Relaxed structures: LaTiNO2

The amount of As in LaTiNO2 was varied, by putting it in place of one O atom (site 6 of 8) in cells of 40 and 20 atoms. In each cell the atoms and the lattice relaxed.

LaTiNO2 (P1), relaxed in r2SCAN:
20
Lattice="5.5559 -0.0317 0.0069 0.0381 5.5524 0.0174 0.0206 0.0271 7.9879" pbc="T T T"
O 5.343 2.977 0.066
N 2.913 5.434 0.096
Ti 2.791 -0.005 1.931
O 1.103 1.171 1.857
O 1.666 3.912 2.023
O 3.885 1.667 2.075
Ti 0.033 2.799 2.169
O 4.43 4.455 2.245
O 2.545 0.124 4.02
N 0.129 2.746 4.011
La 0.041 0.029 4.117
La 2.798 2.762 4.099
O 3.848 3.938 5.867
N 4.362 1.18 6.016
Ti 0.056 2.734 6.032
Ti 2.812 0.108 6.074
O 1.079 4.475 6.071
N 1.582 1.662 6.218
La 2.858 2.82 7.989
La 5.61 5.54 7.99

LaTiNO2 (P1), relaxed in PBEsol:
20
Lattice="5.5115 -0.0303 0.009 0.039 5.5104 0.0199 0.0236 0.0306 7.9507" pbc="T T T"
O 5.309 2.964 0.074
N 2.881 5.391 0.094
Ti 2.77 -0.008 1.933
O 1.085 1.148 1.857
O 1.682 3.862 2.026
O 3.846 1.671 2.06
Ti 0.034 2.785 2.151
O 4.424 4.445 2.229
O 2.533 0.131 3.998
N 0.12 2.731 4
La 0.042 0.041 4.097
La 2.775 2.724 4.085
O 3.803 3.888 5.853
N 4.34 1.164 5.996
Ti 0.05 2.726 6.001
O 1.058 4.465 6.037
Ti 2.784 0.098 6.052
N 1.582 1.661 6.183
La 5.528 0.003 7.936
La 2.84 2.796 7.953

LaTiNO2 (P1), relaxed in r2SCAN+D3(BJ)-ATM:
20
Lattice="5.5398 -0.0312 0.0063 0.0385 5.5363 0.0185 0.0198 0.0286 7.9746" pbc="T T T"
O 5.335 2.954 0.069
N 2.902 5.429 0.096
Ti 2.779 -0.002 1.929
O 1.098 1.162 1.868
O 1.666 3.896 2.015
O 3.872 1.665 2.078
Ti 0.029 2.796 2.164
O 4.425 4.446 2.229
O 2.546 0.102 4.013
N 0.124 2.753 4.007
La 0.036 0.032 4.107
La 2.788 2.762 4.094
O 3.839 3.923 5.872
N 4.353 1.175 6
Ti 0.05 2.73 6.02
Ti 2.799 0.109 6.062
O 1.077 4.466 6.067
N 1.582 1.661 6.195
La 2.843 2.814 7.975
La 5.59 5.53 7.979

As substituting for O (site 6 of 8) in LaTiNO2 (P1), 6.25% As, spin-polarized, relaxed in r2SCAN:
40
Lattice="-5.6302 5.7326 0.0062 -5.7258 -5.6857 0.0592 -0.082 -5.7421 7.9641" pbc="T T T"
O -5.619 -3.103 0.098
La -5.634 0.149 0.08
N -2.965 0.147 0.074
O -5.245 2.905 0.063
N -8.814 0.069 0.178
O -6.789 -1.278 1.815
O -0.998 -0.999 1.807
Ti -2.86 0.099 1.925
Ti -5.568 3.239 2.04
O -7.442 -3.979 2.094
O -9.472 -1.903 2.097
O -4.025 -1.712 2.057
Ti -8.887 -0.087 2.066
As -7.369 1.714 2.057
Ti -5.76 -2.798 2.175
O -4.745 -4.743 2.312
O -4.41 1.071 2.311
N -5.841 -8.246 3.999
N -5.876 -2.715 4.045
La -5.823 -0.047 4.044
O -8.31 -5.818 4.116
La -8.559 -2.907 4.107
O -8.525 -0.437 4.085
La -5.881 -5.635 4.286
La -3.056 -2.56 4.276
N -1.433 -4.389 5.831
N -4.244 -4.128 5.835
Ti -5.834 -8.607 5.899
N -9.908 -4.073 5.884
O -4.51 -1.169 5.895
Ti -2.977 -5.53 5.974
Ti -5.801 -2.89 6.081
O -4.642 -6.942 6.204
Ti -8.65 -5.515 6.191
N -7.08 -4.337 6.246
O -7.406 -7.264 6.279
O -7.285 -1.532 6.286
La -3.218 -8.348 7.806
La -0.163 -5.604 7.775
La -8.527 -8.518 8.018

As substituting for O (site 6 of 8) in LaTiNO2 (P1), 6.25% As, spin-polarized, relaxed in PBEsol:
40
Lattice="-5.5813 5.6764 0.008 -5.683 -5.6368 0.0691 -0.0932 -5.695 7.9268" pbc="T T T"
O -5.58 -3.085 0.106
La -5.58 0.19 0.088
N -2.951 0.156 0.071
O -5.171 2.833 0.069
N -8.735 0.083 0.195
O -6.724 -1.242 1.804
O -0.983 -0.978 1.781
Ti -2.837 0.074 1.92
O -3.973 -1.712 2.048
Ti -5.506 3.203 2.012
O -7.383 -3.942 2.096
O -9.369 -1.916 2.095
Ti -8.803 -0.103 2.088
As -7.317 1.71 2.058
Ti -5.714 -2.773 2.166
O -4.705 -4.697 2.336
O -4.391 1.055 2.312
N -5.818 -8.182 3.979
N -5.842 -2.68 4.039
La -5.791 -0.038 4.026
O -8.251 -5.774 4.102
La -8.496 -2.925 4.098
O -8.426 -0.474 4.073
La -5.848 -5.586 4.278
La -3.044 -2.552 4.266
N -1.451 -4.341 5.802
N -4.238 -4.105 5.795
Ti -5.8 -8.524 5.873
Ti -2.964 -5.503 5.95
N -9.857 -4.053 5.862
O -4.5 -1.163 5.884
Ti -5.758 -2.853 6.048
O -4.631 -6.874 6.176
Ti -8.583 -5.49 6.185
N -7.053 -4.29 6.223
O -7.376 -7.201 6.253
O -7.244 -1.516 6.296
La -0.168 -5.548 7.728
La -3.213 -8.295 7.765
La -8.454 -8.467 7.991

As substituting for O (site 6 of 8) in LaTiNO2 (P1), 6.25% As, spin-polarized, relaxed in r2SCAN+D3(BJ)-ATM:
40
Lattice="-5.6071 5.7058 0.006 -5.7132 -5.6699 0.0627 -0.0895 -5.7233 7.955" pbc="T T T"
O -5.606 -3.081 0.098
La -5.625 0.126 0.082
N -2.951 0.137 0.075
O -5.231 2.912 0.061
N -8.781 0.06 0.179
O -6.779 -1.272 1.825
O -0.995 -0.992 1.814
Ti -2.853 0.085 1.923
Ti -5.542 3.213 2.041
O -7.418 -3.971 2.092
O -9.439 -1.91 2.098
O -4.014 -1.699 2.058
Ti -8.849 -0.101 2.064
As -7.346 1.705 2.054
Ti -5.75 -2.802 2.177
O -4.734 -4.724 2.305
O -4.399 1.078 2.301
N -5.835 -8.225 3.999
N -5.858 -2.714 4.043
La -5.797 -0.05 4.036
O -8.296 -5.802 4.114
La -8.534 -2.909 4.109
O -8.513 -0.436 4.081
La -5.861 -5.619 4.278
La -3.048 -2.561 4.27
N -1.433 -4.379 5.825
N -4.234 -4.114 5.84
Ti -5.826 -8.582 5.9
N -9.882 -4.068 5.881
O -4.504 -1.169 5.888
Ti -2.972 -5.523 5.969
Ti -5.782 -2.886 6.077
O -4.639 -6.918 6.194
Ti -8.626 -5.51 6.185
N -7.062 -4.333 6.244
O -7.396 -7.247 6.274
O -7.28 -1.537 6.269
La -3.214 -8.329 7.798
La -0.168 -5.591 7.772
La -8.516 -8.507 8.01

As substituting for O (site 6 of 8) in LaTiNO2 (P1), 12.5% As, spin-polarized, relaxed in r2SCAN:
20
Lattice="-0.2339 -5.7509 -0.0354 -5.7199 -0.161 -0.031 -0.0581 -0.0549 -8.1784" pbc="T T T"
O -5.678 -2.751 -8.188
N -3.097 -0.36 -8.173
Ti -3.119 -0.309 -6.342
O -4.861 -4.922 -6.183
As -1.888 -4.135 -6.123
O -3.898 -2.086 -6.095
O -1.09 -1.107 -6.067
Ti -5.718 -2.776 -5.958
N -5.71 -2.883 -4.082
La -5.868 -5.782 -3.981
O -3.142 -0.335 -3.966
La -3.093 -2.758 -3.789
Ti -3.09 -5.681 -2.057
Ti -0.167 -2.873 -2.059
O -4.719 -1.373 -2.056
N -1.588 -4.493 -2.04
N -4.449 -4.287 -2.023
O -1.834 -1.705 -1.991
La -3.21 -2.87 -0.269
La -0.051 -0.02 -0.111

As substituting for O (site 6 of 8) in LaTiNO2 (P1), 12.5% As, spin-polarized, relaxed in PBEsol (doubtful):
20
Lattice="-0.22 -5.6669 -0.0403 -5.6561 -0.1474 -0.0313 -0.0578 -0.0611 -8.1394" pbc="T T T"
O -5.603 -2.689 -8.118
N -3.07 -0.341 -8.13
Ti -3.059 -0.322 -6.289
O -4.809 -4.793 -6.151
As -1.866 -4.064 -6.09
O -3.77 -2.134 -6.072
Ti -5.616 -2.765 -5.971
O -1.105 -1.089 -6.044
N -5.635 -2.814 -4.063
La -5.809 -5.695 -3.971
O -3.128 -0.329 -3.972
La -3.059 -2.74 -3.764
Ti -0.174 -2.821 -2.081
Ti -3.069 -5.612 -2.045
N -1.567 -4.413 -2.044
N -4.404 -4.219 -2.013
O -1.814 -1.671 -1.979
O -4.653 -1.324 -2.033
La -3.168 -2.837 -0.278
La -0.274 -5.664 -0.15

As substituting for O (site 6 of 8) in LaTiNO2 (P1), 12.5% As, spin-polarized, relaxed in r2SCAN+D3(BJ)-ATM:
20
Lattice="-0.228 -5.7316 -0.033 -5.6988 -0.1554 -0.0289 -0.0552 -0.0515 -8.1521" pbc="T T T"
O -5.664 -2.748 -8.174
N -3.083 -0.346 -8.143
Ti -3.105 -0.303 -6.31
O -4.843 -4.89 -6.154
As -1.878 -4.115 -6.101
O -3.873 -2.084 -6.081
O -1.082 -1.1 -6.055
Ti -5.688 -2.77 -5.929
N -5.685 -2.852 -4.064
La -5.859 -5.772 -3.963
O -3.121 -0.331 -3.966
La -3.079 -2.752 -3.773
Ti -3.083 -5.663 -2.046
N -1.578 -4.465 -2.03
N -4.428 -4.269 -2.021
Ti -0.169 -2.868 -2.036
O -1.812 -1.682 -1.985
O -4.68 -1.356 -2.044
La -3.187 -2.857 -0.268
La -0.056 -0.018 -0.107
